Trigonal LiV4Cd3O12 from first principles

The starting structure is that of NaV4Mn3O12 (R-3), with Mn replaced by Cd, and Na replaced by Li.

VASP relaxed the atoms and the lattice in PBE+U, with PBE PAW potentials (Li_sv, O, V_pv, Cd), a 520 eV cutoff, Gaussian smearing of 0.05 eV, U = 3.25 eV on V d and 4×4×4 k-points along the computed cell's own vectors. r2SCAN was run once at that geometry, with no U, from the same starting spins. The spins are collinear and spin–orbit coupling is left out, so no moment has an orbital part. An atom's moment is the part within a sphere round it, so the atoms' moments needn't add up to the cell's. In a test, such moments on V to Ni lay typically 0.2 to 0.4 μB from measured ordered moments. In a test, a search of spin orders like the one below ended with antiparallel spins for three in four known antiferromagnets, and with parallel ones for seven in eight ferromagnets.

Computing times, on virtual CPUs of a shared server
Method | k-points | Work | Runs | Total CPU time
PBE+U (VASP) | 4×4×4 | 1 cell of 20 atoms, relaxed | 4 | 2.2 h
r2SCAN (VASP) | 4×4×4 | 1 cell of 20 atoms, fixed geometry | 1 | 59 min
A total includes any relaxation, mostly from another method's geometry, and further runs for band edges, spin states, other properties or references, whose cells and meshes can differ.

A machine-learned potential finds that the relaxed structure, once disturbed, distorts and gains about 10 meV per atom or more. The PBE+U formation energy is against the pure elements, each relaxed by the same method but with no U on V. It includes the fitted corrections of Wang et al. (2021) that the Materials Project uses: −0.687 eV for each O and −1.700 eV for each V. In a test on known compounds, such values lay typically 0.05 eV per atom from measured enthalpies, and over 0.18 in one case of ten. It doesn't show whether the crystal is stable against other compounds.

Property | Method and value
Net spin moment of the 20-atom cell | PBE+U gives 3.00 μB, r2SCAN gives 3.00 μB
Formation energy | PBE+U gives −2.067 eV/atom
Volume | PBE+U gives 11.06 Å³ per atom

In PBE+U the state given has parallel spins, and a gap at the computed k-points. Its spins started with sizes of 3 μB on V. The crystal was first relaxed from a start with parallel spins, and one other pattern of signs was then tried at that geometry. The first state is the one given. The other had antiparallel spins that don't cancel, with a net moment of 1.00 μB for this cell, and lay 11 meV per atom of V above it. An order that wasn't tried may lie lower. The relaxation kept the symmetry of the atoms and their starting spins. Any distortions of under 0.02 Å were then averaged out.

The crystal is trigonal, R-3 (No. 148, hexagonal axes), with a = 10.742 Å, c = 6.641 Å. These and the sites are of the conventional cell, and the computed one has 20 atoms.

Element | Site | Position | Spin moment in PBE+U (μB) | Spin moment in r2SCAN (μB)
Li | 3a | 0, 0, 0 | 0.00 | 0.00
O | 18f | 0.1614, 0.0404, 0.3351 | −0.01 | −0.02
O | 18f | 0.2363, 0.2560, 0.0572 | −0.04 | −0.05
V | 3b | 0, 0, 1/2 | 0.13 | 0.36
V | 9d | 0, 1/2, 1/2 | 1.03 | 0.98
Cd | 9e | 0, 1/2, 0 | 0.00 | 0.00